Relaxed structures: MgSc2SnO6

Films of MgSc2SnO6 with (10-10) faces were cut to different thicknesses. Each has the bulk's composition, and bare surfaces. Indices refer to the conventional cell of the ordered crystal (P-3m1). The in-plane lattice was held at the bulk's, and all atoms relaxed.

MgSc2SnO6 (P-3m1), relaxed in PBEsol:
{"group": "P-3m1", "cell": {"a": 3.358, "c": 12.565}, "sites": [["Mg", "1b", 0, 0, 0.5], ["O", "2c", 0, 0, 0.2278], ["O", "2d", "1/3", "2/3", 0.5828], ["O", "2d", "1/3", "2/3", 0.9293], ["Sc", "2d", "1/3", "2/3", 0.7324], ["Sn", "1a", 0, 0, 0]]}

MgSc2SnO6 (P-3m1), relaxed in r2SCAN:
{"group": "P-3m1", "cell": {"a": 3.36, "c": 12.603}, "sites": [["Mg", "1b", 0, 0, 0.5], ["O", "2c", 0, 0, 0.2271], ["O", "2d", "1/3", "2/3", 0.583], ["O", "2d", "1/3", "2/3", 0.9305], ["Sc", "2d", "1/3", "2/3", 0.7324], ["Sn", "1a", 0, 0, 0]]}

MgSc2SnO6 (P-3m1), relaxed in r2SCAN+D3(BJ)-ATM:
{"group": "P-3m1", "cell": {"a": 3.355, "c": 12.53}, "sites": [["Mg", "1b", 0, 0, 0.5], ["O", "2c", 0, 0, 0.2262], ["O", "2d", "1/3", "2/3", 0.583], ["O", "2d", "1/3", "2/3", 0.9304], ["Sc", "2d", "1/3", "2/3", 0.7331], ["Sn", "1a", 0, 0, 0]]}

The (10-10) surface of MgSc2SnO6 (P-3m1), 5.8 Å film, relaxed in HSE06:
20
Lattice="3.3453 0 0 0 12.7282 0 0 0 17.8472" pbc="T T F"
O 0 12.02 6.593
O 0 7.674 6.756
Sc 0 9.531 6.865
O 1.673 2.382 7.153
Sn 1.673 0.235 7.514
Mg 1.673 6.733 7.696
O 1.673 9.682 7.84
Sc 0 3.237 7.959
O 0 5.223 8.175
O 0 0.942 8.603
O 1.673 11.786 9.244
O 1.673 7.505 9.672
Sc 1.673 9.491 9.888
O 0 3.046 10.007
Mg 0 5.995 10.151
Sn 0 12.493 10.334
O 0 10.346 10.694
Sc 1.673 3.197 10.982
O 1.673 5.054 11.091
O 1.673 0.709 11.254

The (10-10) surface of MgSc2SnO6 (P-3m1), 5.8 Å film, relaxed in PBEsol:
20
Lattice="3.3582 0 0 0 12.5638 0 0 0 17.8472" pbc="T T F"
O 0 11.809 6.573
O 0 7.567 6.745
Sc 0 9.428 6.871
O 1.679 2.366 7.134
Sn 1.679 0.213 7.497
Mg 1.679 6.646 7.689
O 1.679 9.558 7.848
Sc 0 3.194 7.952
O 0 5.166 8.176
O 0 0.94 8.582
O 1.679 11.624 9.266
O 1.679 7.397 9.672
Sc 1.679 9.37 9.895
O 0 3.006 9.999
Mg 0 5.918 10.158
Sn 0 12.351 10.35
O 0 10.198 10.713
Sc 1.679 3.135 10.976
O 1.679 4.996 11.102
O 1.679 0.755 11.274

The (10-10) surface of MgSc2SnO6 (P-3m1), 5.8 Å film, relaxed in r2SCAN:
20
Lattice="3.3598 0 0 0 12.6026 0 0 0 17.8472" pbc="T T F"
O 0 11.865 6.582
O 0 7.583 6.747
Sc 0 9.45 6.849
O 1.68 2.357 7.134
Sn 1.68 0.218 7.503
Mg 1.68 6.658 7.688
O 1.68 9.591 7.831
Sc 0 3.197 7.96
O 0 5.179 8.183
O 0 0.934 8.591
O 1.68 11.668 9.257
O 1.68 7.423 9.664
Sc 1.68 9.405 9.887
O 0 3.011 10.016
Mg 0 5.944 10.159
Sn 0 12.385 10.344
O 0 10.246 10.713
Sc 1.68 3.152 10.999
O 1.68 5.02 11.1
O 1.68 0.738 11.265

The (10-10) surface of MgSc2SnO6 (P-3m1), 5.8 Å film, relaxed in r2SCAN+D3(BJ)-ATM:
20
Lattice="3.3552 0 0 0 12.5299 0 0 0 17.8472" pbc="T T F"
O 0 11.79 6.579
O 0 7.531 6.739
Sc 0 9.396 6.847
O 1.678 2.342 7.127
Sn 1.678 0.213 7.501
Mg 1.678 6.614 7.687
O 1.678 9.535 7.832
Sc 0 3.177 7.96
O 0 5.153 8.186
O 0 0.93 8.588
O 1.678 11.6 9.259
O 1.678 7.377 9.662
Sc 1.678 9.353 9.887
O 0 2.995 10.016
Mg 0 5.915 10.16
Sn 0 12.317 10.346
O 0 10.188 10.721
Sc 1.678 3.134 11.001
O 1.678 4.999 11.108
O 1.678 0.74 11.268

The (10-10) surface of MgSc2SnO6 (P-3m1), 8.7 Å film, relaxed in HSE06:
30
Lattice="3.3453 0 0 0 12.7282 0 0 0 20.7555" pbc="T T F"
O 0 7.665 6.598
Sc 0 9.491 6.741
O 0 12.04 6.674
O 1.673 2.263 7.121
Mg 1.673 6.483 7.459
Sn 1.673 0.21 7.561
O 0 5.114 7.713
O 1.673 9.738 7.728
Sc 0 3.212 7.892
O 0 1.001 8.666
O 1.673 7.266 9.391
O 1.673 11.792 9.436
Sc 1.673 9.191 9.696
O 0 3.348 10.009
Sn 0 0 10.378
Mg 0 6.364 10.378
O 0 9.38 10.747
Sc 1.673 3.537 11.06
O 1.673 0.936 11.32
O 1.673 5.462 11.364
O 0 11.727 12.09
Sc 0 9.516 12.864
O 1.673 2.991 13.027
O 0 7.614 13.043
Sn 1.673 12.518 13.195
Mg 1.673 6.246 13.296
O 1.673 10.465 13.634
Sc 0 3.237 14.015
O 0 0.689 14.082
O 0 5.063 14.157

The (10-10) surface of MgSc2SnO6 (P-3m1), 8.7 Å film, relaxed in PBEsol:
30
Lattice="3.3582 0 0 0 12.5638 0 0 0 20.7555" pbc="T T F"
O 0 7.551 6.615
O 0 11.83 6.615
Sc 0 9.388 6.726
O 1.679 2.254 7.124
Sn 1.679 0.169 7.529
Mg 1.679 6.425 7.508
O 1.679 9.638 7.704
O 0 5.074 7.821
Sc 0 3.162 7.92
O 0 0.958 8.623
O 1.679 7.216 9.419
O 1.679 11.597 9.45
Sc 1.679 9.146 9.693
O 0 3.218 10.023
Sn 0 0 10.378
Mg 0 6.282 10.378
O 0 9.346 10.733
Sc 1.679 3.418 11.062
O 1.679 0.967 11.306
O 1.679 5.347 11.337
O 0 11.606 12.132
Sc 0 9.402 12.835
O 0 7.49 12.935
O 1.679 2.926 13.051
Mg 1.679 6.138 13.247
Sn 1.679 12.395 13.226
O 1.679 10.31 13.632
Sc 0 3.176 14.029
O 0 0.734 14.141
O 0 5.012 14.141

The (10-10) surface of MgSc2SnO6 (P-3m1), 8.7 Å film, relaxed in r2SCAN:
30
Lattice="3.3598 0 0 0 12.6026 0 0 0 20.7555" pbc="T T F"
O 0 7.572 6.608
O 0 11.88 6.631
Sc 0 9.412 6.707
O 1.68 2.237 7.114
Sn 1.68 0.171 7.537
Mg 1.68 6.435 7.494
O 1.68 9.67 7.692
O 0 5.081 7.794
Sc 0 3.167 7.91
O 0 0.954 8.634
O 1.68 7.227 9.407
O 1.68 11.644 9.451
Sc 1.68 9.164 9.683
O 0 3.241 10.023
Sn 0 0 10.378
Mg 0 6.301 10.378
O 0 9.361 10.733
Sc 1.68 3.439 11.073
O 1.68 0.959 11.305
O 1.68 5.375 11.349
O 0 11.649 12.122
Sc 0 9.436 12.845
O 0 7.522 12.962
O 1.68 2.933 13.064
Sn 1.68 12.431 13.219
Mg 1.68 6.167 13.261
O 1.68 10.365 13.642
Sc 0 3.19 14.048
O 0 0.722 14.124
O 0 5.03 14.148

The (10-10) surface of MgSc2SnO6 (P-3m1), 8.7 Å film, relaxed in r2SCAN+D3(BJ)-ATM:
30
Lattice="3.3552 0 0 0 12.5299 0 0 0 20.7555" pbc="T T F"
O 0 7.521 6.612
O 0 11.804 6.62
Sc 0 9.36 6.704
O 1.678 2.223 7.114
Sn 1.678 0.159 7.532
Mg 1.678 6.4 7.51
O 1.678 9.624 7.688
O 0 5.057 7.825
Sc 0 3.144 7.919
O 0 0.937 8.627
O 1.678 7.193 9.413
O 1.678 11.569 9.456
Sc 1.678 9.128 9.681
O 0 3.2 10.026
Sn 0 0 10.378
Mg 0 6.265 10.378
O 0 9.33 10.729
Sc 1.678 3.402 11.074
O 1.678 0.961 11.3
O 1.678 5.337 11.342
O 0 11.592 12.129
Sc 0 9.386 12.836
O 0 7.473 12.931
O 1.678 2.906 13.068
Mg 1.678 6.13 13.245
Sn 1.678 12.371 13.223
O 1.678 10.306 13.641
O 0 0.726 14.136
Sc 0 3.17 14.052
O 0 5.009 14.144

The (10-10) surface of MgSc2SnO6 (P-3m1), 11.6 Å film, relaxed in HSE06:
40
Lattice="3.3453 0 0 0 12.7282 0 0 0 23.6638" pbc="T T F"
O 0 7.628 6.614
Sc 0 9.45 6.642
O 0 12.018 6.673
O 1.673 2.182 7.182
Mg 1.673 6.41 7.505
Sn 1.673 0.151 7.593
O 1.673 9.77 7.611
O 0 5.046 7.668
Sc 0 3.161 7.918
O 0 0.835 8.751
O 1.673 7.296 9.402
O 1.673 11.659 9.531
Sc 1.673 9.223 9.567
O 0 3.243 9.988
Sn 0 12.503 10.445
Mg 0 6.421 10.541
O 0 9.626 10.584
Sc 1.673 3.451 11.038
O 1.673 0.922 11.301
O 1.673 5.345 11.308
O 0 7.384 12.356
O 0 11.806 12.362
Sc 0 9.277 12.626
O 1.673 3.102 13.079
Mg 1.673 6.307 13.123
Sn 1.673 0.225 13.219
O 1.673 9.486 13.676
O 0 1.069 14.133
Sc 0 3.506 14.097
O 0 5.433 14.261
O 1.673 11.894 14.912
Sc 1.673 9.568 15.746
O 1.673 7.682 15.996
O 0 2.959 16.053
Sn 0 12.577 16.071
Mg 0 6.318 16.159
O 0 10.546 16.481
O 1.673 0.71 16.991
Sc 1.673 3.278 17.021
O 1.673 5.1 17.05

The (10-10) surface of MgSc2SnO6 (P-3m1), 11.6 Å film, relaxed in PBEsol:
40
Lattice="3.3582 0 0 0 12.5638 0 0 0 23.6638" pbc="T T F"
O 0 7.527 6.627
Sc 0 9.359 6.645
O 0 11.809 6.631
O 1.679 2.169 7.17
Mg 1.679 6.338 7.514
Sn 1.679 0.12 7.573
O 1.679 9.645 7.618
O 0 4.993 7.713
Sc 0 3.103 7.933
O 0 0.822 8.729
O 1.679 7.19 9.417
O 1.679 11.478 9.5
Sc 1.679 9.114 9.574
O 0 3.185 9.999
Sn 0 12.303 10.438
Mg 0 6.302 10.529
O 0 9.564 10.576
Sc 1.679 3.363 11.04
O 1.679 0.917 11.274
O 1.679 5.255 11.332
O 0 7.309 12.332
O 0 11.646 12.39
Sc 0 9.201 12.623
O 1.679 3 13.088
Mg 1.679 6.262 13.135
Sn 1.679 0.261 13.226
O 1.679 9.379 13.664
Sc 0 3.45 14.089
O 0 1.085 14.164
O 0 5.373 14.247
O 1.679 11.742 14.935
Sc 1.679 9.46 15.731
O 0 2.919 16.046
O 1.679 7.57 15.951
Mg 0 6.226 16.15
Sn 0 12.444 16.091
O 0 10.394 16.494
O 1.679 0.755 17.033
Sc 1.679 3.205 17.018
O 1.679 5.037 17.037

The (10-10) surface of MgSc2SnO6 (P-3m1), 11.6 Å film, relaxed in r2SCAN:
40
Lattice="3.3598 0 0 0 12.6026 0 0 0 23.6638" pbc="T T F"
O 0 7.549 6.621
Sc 0 9.385 6.623
O 0 11.858 6.642
O 1.68 2.153 7.16
Mg 1.68 6.352 7.506
Sn 1.68 0.118 7.578
O 1.68 9.684 7.6
O 0 5.004 7.694
Sc 0 3.109 7.918
O 0 0.813 8.732
O 1.68 7.211 9.409
O 1.68 11.527 9.508
Sc 1.68 9.142 9.56
O 0 3.192 9.993
Sn 0 12.349 10.438
Mg 0 6.329 10.535
O 0 9.587 10.571
Sc 1.68 3.377 11.042
O 1.68 0.912 11.283
O 1.68 5.275 11.33
O 0 7.328 12.334
O 0 11.691 12.381
Sc 0 9.226 12.622
O 1.68 3.016 13.093
Mg 1.68 6.274 13.129
Sn 1.68 0.253 13.226
O 1.68 9.411 13.671
Sc 0 3.461 14.103
O 0 1.076 14.156
O 0 5.392 14.255
O 1.68 11.79 14.931
Sc 1.68 9.493 15.745
O 1.68 7.599 15.97
O 0 2.919 16.063
Sn 0 12.484 16.086
Mg 0 6.251 16.158
O 0 10.449 16.504
O 1.68 0.744 17.022
Sc 1.68 3.218 17.04
O 1.68 5.053 17.043

The (10-10) surface of MgSc2SnO6 (P-3m1), 11.6 Å film, relaxed in r2SCAN+D3(BJ)-ATM:
40
Lattice="3.3552 0 0 0 12.5299 0 0 0 23.6638" pbc="T T F"
O 0 7.499 6.628
Sc 0 9.334 6.629
O 0 11.779 6.641
O 1.678 2.138 7.16
Mg 1.678 6.313 7.517
Sn 1.678 0.107 7.581
O 1.678 9.627 7.609
O 0 4.977 7.715
Sc 0 3.084 7.927
O 0 0.802 8.734
O 1.678 7.163 9.418
O 1.678 11.453 9.502
Sc 1.678 9.09 9.566
O 0 3.167 9.997
Sn 0 12.262 10.439
Mg 0 6.279 10.536
O 0 9.557 10.571
Sc 1.678 3.342 11.043
O 1.678 0.903 11.275
O 1.678 5.236 11.341
O 0 7.293 12.323
O 0 11.627 12.389
Sc 0 9.188 12.621
O 1.678 2.972 13.093
Mg 1.678 6.251 13.128
Sn 1.678 0.268 13.225
O 1.678 9.363 13.667
Sc 0 3.44 14.097
O 0 1.076 14.162
O 0 5.367 14.245
O 1.678 11.727 14.93
Sc 1.678 9.446 15.737
O 1.678 7.553 15.949
O 0 2.903 16.055
Mg 0 6.217 16.146
Sn 0 12.423 16.082
O 0 10.392 16.504
O 1.678 0.751 17.023
Sc 1.678 3.196 17.035
O 1.678 5.031 17.036
